Relaxed structures: YAu2In

In YAu2In, every In atom was replaced by Cd or Tl. Each began in the structure of YAu2In, and the atoms and the lattice relaxed within its symmetry.

YAu2Cd (Fm-3m), relaxed in r2SCAN (VASP):
{"group": "Fm-3m", "cell": {"a": 6.931}, "sites": [["Au", "8c", 0.25, 0.25, 0.25], ["Cd", "4b", 0, 0, 0.5], ["Y", "4a", 0, 0, 0]]}

YAu2Cd (Fm-3m), relaxed in AM05 (SIESTA):
{"group": "Fm-3m", "cell": {"a": 6.834}, "sites": [["Au", "8c", 0.25, 0.25, 0.25], ["Cd", "4b", 0, 0, 0.5], ["Y", "4a", 0, 0, 0]]}

YAu2Tl (Fm-3m), unstable to distortion according to a learned potential, relaxed in PBEsol (Quantum ESPRESSO):
{"group": "Fm-3m", "cell": {"a": 6.953}, "sites": [["Au", "8c", 0.25, 0.25, 0.25], ["Tl", "4b", 0, 0, 0.5], ["Y", "4a", 0, 0, 0]]}

YAu2Tl (Fm-3m), unstable to distortion according to a learned potential, relaxed in AM05 (SIESTA):
{"group": "Fm-3m", "cell": {"a": 6.947}, "sites": [["Au", "8c", 0.25, 0.25, 0.25], ["Tl", "4b", 0, 0, 0.5], ["Y", "4a", 0, 0, 0]]}

YAu2Cd (Fm-3m), held on the lattice of YAu2In, relaxed in r2SCAN (VASP):
{"group": "Fm-3m", "cell": {"a": 6.954}, "sites": [["Au", "8c", 0.25, 0.25, 0.25], ["Cd", "4b", 0, 0, 0.5], ["Y", "4a", 0, 0, 0]]}

YAu2Cd (Fm-3m), held on the lattice of YAu2In, relaxed in PBEsol (Quantum ESPRESSO):
{"group": "Fm-3m", "cell": {"a": 6.877}, "sites": [["Au", "8c", 0.25, 0.25, 0.25], ["Cd", "4b", 0, 0, 0.5], ["Y", "4a", 0, 0, 0]]}

YAu2Cd (Fm-3m), held on the lattice of YAu2In, relaxed in AM05 (SIESTA):
{"group": "Fm-3m", "cell": {"a": 6.877}, "sites": [["Au", "8c", 0.25, 0.25, 0.25], ["Cd", "4b", 0, 0, 0.5], ["Y", "4a", 0, 0, 0]]}
